Relaxed structures: MoPd6Zn

One point defect at a time was put into MoPd6Zn: Mo-on-Zn antisite; Mo vacancy; Zn-on-Mo antisite. The perfect cell has 32 atoms. Its lattice was held, and the atoms relaxed.

MoPd6Zn (P4/mmm), relaxed in r2SCAN+SOC:
{"group": "P4/mmm", "cell": {"a": 3.885, "c": 7.784}, "sites": [["Mo", "1a", 0, 0, 0], ["Pd", "1c", 0.5, 0.5, 0], ["Pd", "1d", 0.5, 0.5, 0.5], ["Pd", "4i", 0, 0.5, 0.2453], ["Zn", "1b", 0, 0, 0.5]]}

A neutral Mo-on-Zn antisite in MoPd6Zn (P4/mmm), 32-atom cell, relaxed in r2SCAN:
{"group": "I4/mmm", "cell": {"a": 7.77, "c": 15.568}, "sites": [["Mo", "2b", 0, 0, 0.5], ["Mo", "4d", 0, 0.5, 0.25], ["Mo", "4e", 0, 0, 0.2486], ["Pd", "8f", 0.25, 0.25, 0.25], ["Pd", "8h", 0.2461, 0.2461, 0.5], ["Pd", "16n", 0, 0.2478, 0.3732], ["Pd", "16n", 0, 0.2501, 0.1263], ["Zn", "2a", 0, 0, 0], ["Zn", "4c", 0, 0.5, 0]]}

A neutral Mo-on-Zn antisite in MoPd6Zn (P4/mmm), 32-atom cell, relaxed in PBEsol:
{"group": "I4/mmm", "cell": {"a": 7.727, "c": 15.427}, "sites": [["Mo", "2b", 0, 0, 0.5], ["Mo", "4d", 0, 0.5, 0.25], ["Mo", "4e", 0, 0, 0.2485], ["Pd", "8f", 0.25, 0.25, 0.25], ["Pd", "8h", 0.2463, 0.2463, 0.5], ["Pd", "16n", 0, 0.2477, 0.3733], ["Pd", "16n", 0, 0.2502, 0.1263], ["Zn", "2a", 0, 0, 0], ["Zn", "4c", 0, 0.5, 0]]}

A neutral Mo-on-Zn antisite in MoPd6Zn (P4/mmm), 32-atom cell, relaxed in r2SCAN+SOC:
{"group": "I4/mmm", "cell": {"a": 7.77, "c": 15.567}, "sites": [["Mo", "2b", 0, 0, 0.5], ["Mo", "4d", 0, 0.5, 0.25], ["Mo", "4e", 0, 0, 0.2486], ["Pd", "8f", 0.25, 0.25, 0.25], ["Pd", "8h", 0.2461, 0.2461, 0.5], ["Pd", "16n", 0, 0.2478, 0.3732], ["Pd", "16n", 0, 0.2502, 0.1262], ["Zn", "2a", 0, 0, 0], ["Zn", "4c", 0, 0.5, 0]]}

A neutral Mo vacancy in MoPd6Zn (P4/mmm), 32-atom cell, relaxed in r2SCAN:
{"group": "I4/mmm", "cell": {"a": 7.77, "c": 15.568}, "sites": [["Mo", "2b", 0, 0, 0.5], ["Mo", "4c", 0, 0.5, 0], ["Pd", "8f", 0.25, 0.25, 0.25], ["Pd", "8h", 0.2494, 0.2494, 0.5], ["Pd", "16n", 0, 0.2488, 0.3772], ["Pd", "16n", 0, 0.2531, 0.1233], ["Zn", "4d", 0, 0.5, 0.25], ["Zn", "4e", 0, 0, 0.2464]]}

A neutral Mo vacancy in MoPd6Zn (P4/mmm), 32-atom cell, relaxed in PBEsol:
{"group": "I4/mmm", "cell": {"a": 7.727, "c": 15.427}, "sites": [["Mo", "2b", 0, 0, 0.5], ["Mo", "4c", 0, 0.5, 0], ["Pd", "8f", 0.25, 0.25, 0.25], ["Pd", "8h", 0.2498, 0.2498, 0.5], ["Pd", "16n", 0, 0.2491, 0.377], ["Pd", "16n", 0, 0.2526, 0.1233], ["Zn", "4d", 0, 0.5, 0.25], ["Zn", "4e", 0, 0, 0.2469]]}

A neutral Mo vacancy in MoPd6Zn (P4/mmm), 32-atom cell, relaxed in r2SCAN+SOC:
{"group": "I4/mmm", "cell": {"a": 7.77, "c": 15.567}, "sites": [["Mo", "2b", 0, 0, 0.5], ["Mo", "4c", 0, 0.5, 0], ["Pd", "8f", 0.25, 0.25, 0.25], ["Pd", "8h", 0.2494, 0.2494, 0.5], ["Pd", "16n", 0, 0.2488, 0.3772], ["Pd", "16n", 0, 0.2531, 0.1233], ["Zn", "4d", 0, 0.5, 0.25], ["Zn", "4e", 0, 0, 0.2464]]}

A neutral Zn-on-Mo antisite in MoPd6Zn (P4/mmm), 32-atom cell, relaxed in r2SCAN:
{"group": "I4/mmm", "cell": {"a": 7.77, "c": 15.568}, "sites": [["Mo", "2b", 0, 0, 0.5], ["Mo", "4c", 0, 0.5, 0], ["Pd", "8f", 0.25, 0.25, 0.25], ["Pd", "8h", 0.2479, 0.2479, 0.5], ["Pd", "16n", 0, 0.2496, 0.377], ["Pd", "16n", 0, 0.2528, 0.1232], ["Zn", "2a", 0, 0, 0], ["Zn", "4d", 0, 0.5, 0.25], ["Zn", "4e", 0, 0, 0.248]]}

A neutral Zn-on-Mo antisite in MoPd6Zn (P4/mmm), 32-atom cell, relaxed in PBEsol:
{"group": "I4/mmm", "cell": {"a": 7.727, "c": 15.427}, "sites": [["Mo", "2b", 0, 0, 0.5], ["Mo", "4c", 0, 0.5, 0], ["Pd", "8f", 0.25, 0.25, 0.25], ["Pd", "8h", 0.2481, 0.2481, 0.5], ["Pd", "16n", 0, 0.2497, 0.3769], ["Pd", "16n", 0, 0.2526, 0.1234], ["Zn", "2a", 0, 0, 0], ["Zn", "4d", 0, 0.5, 0.25], ["Zn", "4e", 0, 0, 0.2482]]}

A neutral Zn-on-Mo antisite in MoPd6Zn (P4/mmm), 32-atom cell, relaxed in r2SCAN+SOC:
{"group": "I4/mmm", "cell": {"a": 7.77, "c": 15.567}, "sites": [["Mo", "2b", 0, 0, 0.5], ["Mo", "4c", 0, 0.5, 0], ["Pd", "8f", 0.25, 0.25, 0.25], ["Pd", "8h", 0.2479, 0.2479, 0.5], ["Pd", "16n", 0, 0.2495, 0.377], ["Pd", "16n", 0, 0.2528, 0.1231], ["Zn", "2a", 0, 0, 0], ["Zn", "4d", 0, 0.5, 0.25], ["Zn", "4e", 0, 0, 0.248]]}
